Computed properties of Pb2MgHgS4 (Pmm2)

This crystal was modelled from Pb2CdSnS4 (Pmm2; itself made from PbS by substitution) by replacing Cd by Mg, then replacing Sn by Hg.

How was it computed?
VASP relaxed the cell in r2SCAN, with PBE PAW potentials (Mg, S, Hg, Pb_d), a 500 eV cutoff, Gaussian smearing of 0.02 eV. A copy was also relaxed with PBEsol (VASP) and the machine-learned potential SevenNet-0.

Computing times, on virtual CPUs of a shared Intel Xeon server
Method | k-points | One run
r2SCAN (VASP) | 6×4×3 | not given
r2SCAN (GPAW) | 6×4×3 | 2.2 min on 4 CPUs
PBEsol (VASP) | 6×4×3 | not given
MS2 (GPAW) | 6×4×3 | 2.5 min on 4 CPUs
TASK (GPAW) | 6×4×3 | 2.6 min on 2 CPUs
SevenNet-0 | n/a | under 1 s on 1 CPU
One run is the wall time to compute the 8-atom cell from scratch, at fixed geometry with those k-points, plus any analysis of its bands, orbitals and charges, which differs between methods.

A machine-learned potential finds that this structure, once disturbed, distorts and gains at least 8 meV per atom. The formation energy's elemental references include the S8 molecule.

Where are the atoms?
The crystal is orthorhombic (Pmm2). Its primitive cell in extended XYZ format, in Å:
8
Lattice="3.9382 0 0 0 5.8506 0 0 0 8.048" pbc="T T T"
S 1.969 0 3.129
S 0 2.925 1.317
S 1.969 0 6.849
S 0 2.925 4.815
Mg 1.969 2.925 3.054
Hg 0 0 4.995
Pb 0 0 1.077
Pb 1.969 2.925 6.956

Mg has 6 S at 2.63 to 2.93 Å; Hg has 6 S at 2.70 to 2.93 Å; Pb has 6 S at 2.84 to 3.11 Å.

What does the calculation predict?
Formation energy (eV/atom): r2SCAN gives −0.711, PBEsol gives −0.606, SevenNet-0 gives −0.576
Volume per atom (Å³): r2SCAN gives 23.18, PBEsol gives 22.48, SevenNet-0 gives 23.56
Highest TO phonon at Γ (cm⁻¹): PBEsol gives 252, SevenNet-0 gives 260

It has no band gap in r2SCAN.

What is known of its stability?
At 0 K, PBEsol finds it unstable, with imaginary vibration at the zone centre (down to 88i cm⁻¹).